Relaxed structures: Ba2LiOsO6

Biaxial strain was applied to Ba2LiOsO6 in the (111) plane. Positive strain is tensile. The atoms and the rest of the lattice relaxed, so that the only stress is the imposed one.

Ba2LiOsO6 (Fm-3m), spin-polarized, relaxed in PBE (VASP):
{"group": "Fm-3m", "cell": {"a": 8.2}, "sites": [["Ba", "8c", 0.25, 0.25, 0.25], ["Li", "4b", 0, 0, 0.5], ["O", "24e", 0, 0, 0.2334], ["Os", "4a", 0, 0, 0]]}

Ba2LiOsO6 (Fm-3m), -0.75% biaxial strain in the (111) plane, spin-polarized, relaxed in PBE (VASP):
{"group": "R-3m", "cell": {"a": 5.755, "c": 14.262}, "sites": [["Ba", "6c", 0, 0, 0.2496], ["Li", "3b", 0, 0, 0.5], ["O", "18h", 0.0204, 0.5102, 0.7443], ["Os", "3a", 0, 0, 0]]}

Ba2LiOsO6 (Fm-3m), +0.75% biaxial strain in the (111) plane, spin-polarized, relaxed in PBE (VASP):
{"group": "R-3m", "cell": {"a": 5.842, "c": 14.147}, "sites": [["Ba", "6c", 0, 0, 0.2503], ["Li", "3b", 0, 0, 0.5], ["O", "18h", 0.0238, 0.5119, 0.7447], ["Os", "3a", 0, 0, 0]]}

Ba2LiOsO6 (Fm-3m), +1.5% biaxial strain in the (111) plane, spin-polarized, relaxed in PBE (VASP):
{"group": "R-3m", "cell": {"a": 5.885, "c": 14.093}, "sites": [["Ba", "6c", 0, 0, 0.2506], ["Li", "3b", 0, 0, 0.5], ["O", "18h", 0.0255, 0.5127, 0.7448], ["Os", "3a", 0, 0, 0]]}

Ba2LiOsO6 (Fm-3m), +1.5% biaxial strain in the (111) plane, other dimensions held, spin-polarized, relaxed in PBE (VASP):
{"group": "R-3m", "cell": {"a": 5.885, "c": 14.203}, "sites": [["Ba", "6c", 0, 0, 0.2503], ["Li", "3b", 0, 0, 0.5], ["O", "18h", 0.0256, 0.5128, 0.7444], ["Os", "3a", 0, 0, 0]]}
